Orthorhombic YCo3Ni2 from first principles

YCo3Ni2 was derived from YNi5 (P6/mmm) by replacing 60% of the Ni by Co in an ordered pattern.

Method
The geometry is from PBEsol (Quantum ESPRESSO, 45 Ry cutoff) under symmetry constraints. Single-point runs followed with r2SCAN (VASP). Values from the machine-learned potential MACE-MPA-0 follow a separate relaxation.

Computing times, on virtual CPUs of a shared server
Method | k-points | One run
PBEsol (Quantum ESPRESSO) | 9×9×9 | 1.8 min on 16 CPUs
r2SCAN (VASP) | 9×9×9 | not given
MACE-MPA-0 | n/a | under 1 s on 1 CPU
One run is the wall time to compute the 6-atom cell from scratch, at fixed geometry with those k-points, plus any analysis of its bands, orbitals and charges, which differs between methods.

A machine-learned potential finds that this structure, once disturbed, distorts and gains at least 10 meV per atom. The density of states is a broadened average over interpolated bands, and can be 20% or more from the value at the Fermi level itself. The spins were started parallel, and another order may lie lower.

Structure
The crystal is orthorhombic (Cmmm). Its primitive cell in POSCAR format:
YCo3Ni2
1.0
-2.4433 -4.1497 0
4.8867 0 0
0 0 3.8832
Co Ni Y
3 2 1
Direct
0 0.5 0.5
0.318 0.659 0
0.682 0.341 0
0.5 0 0.5
0.5 0.5 0.5
0 0 0

Properties
Property | PBEsol | MACE-MPA-0 | r2SCAN
Formation energy (eV/atom) | −0.138 | −0.154 | n/a
Spin moment per atom (μB) | 0.84 | n/a | 0.90
Volume per atom (Å³) | 13.12 | 13.82 | n/a
Bulk modulus (GPa) | n/a | 142 | n/a
Density of states within 0.4 eV of E_F (states/eV per atom) | 1.32 | n/a | 0.90

It has no band gap in PBEsol, and the states at the Fermi level are mainly Co d and Ni d.

Stability
At 0 K, MACE-MPA-0 finds it unstable, with imaginary vibration in a supercell of 48 atoms (down to 73i cm⁻¹).